Crystal record: Sb2GaP3 (Immm)

This crystal was built from In2GaAs3 (Immm; itself made from InAs by substitution) by replacing As by P, then replacing In by Sb.

Method
Structure relaxed by r2SCAN in the program VASP. Also run on that structure: the hybrid HSE06 (VASP). Relaxed separately: PBEsol (VASP) and the machine-learned potential PET-OMat-S.

Computing times, on virtual CPUs of a shared Intel Xeon server
Method | k-points | One run
r2SCAN (VASP) | 11×11×11 | 4.3 min on 2 CPUs
PBEsol (VASP) | 11×11×11 | 2.9 min on 1 CPU
r2SCAN-L (VASP) | 11×11×11 | 1.8 min on 2 CPUs
SCAN (VASP) | 11×11×11 | 5.8 min on 2 CPUs
HSE06 (VASP) | 10×10×10 | 79 min on 16 CPUs
PET-OMat-S | n/a | under 1 s on 1 CPU
One run is the wall time to compute the 6-atom cell from scratch, at fixed geometry with those k-points, plus any analysis of its bands, orbitals and charges, which differs between methods. HSE06 (VASP) takes its exact exchange from every second k-point along each axis.

A machine-learned potential finds that this structure, once disturbed, distorts and gains at least 55 meV per atom. The formation energy's elemental references include orthorhombic P. HSE06 tends to make a metal's bands too wide and its moments too large, so a GGA is often nearer to measurement. The density of states is a broadened average over interpolated bands, and can be 20% or more from the value at the Fermi level itself.

Structure
data_Sb2GaP3
_symmetry_space_group_name_H-M 'Immm'
_symmetry_Int_Tables_number 71
_cell_length_a 3.847
_cell_length_b 5.467
_cell_length_c 11.509
_cell_angle_alpha 90
_cell_angle_beta 90
_cell_angle_gamma 90
loop_
_atom_site_label
_atom_site_fract_x
_atom_site_fract_y
_atom_site_fract_z
Ga1 0.5 0 0
P1 0 0 0.1574
P2 0 0 0.5
Sb1 0 0.5 0.1685

Stability
At 0 K, PBEsol finds it unstable, with imaginary vibration at the zone centre (down to 85i cm⁻¹). In r2SCAN it is unstable against its elements.

Properties
Property | Method and value
Formation energy (eV/atom) | r2SCAN gives 0.109, PBEsol gives 0.036, PET-OMat-S gives 0.085
Volume per atom (Å³) | r2SCAN gives 20.17, PBEsol gives 19.77, PET-OMat-S gives 20.53
Bulk modulus (GPa) | PET-OMat-S gives 78
Density of states at E_F (states/eV per atom) | r2SCAN gives 0.39, HSE06 gives 0.32, PBEsol gives 0.40
Highest phonon at Γ (cm⁻¹) | PBEsol gives 252, PET-OMat-S gives 247

It has no band gap in r2SCAN, and the states at the Fermi level are mainly P p and Sb p. It has none in HSE06 either.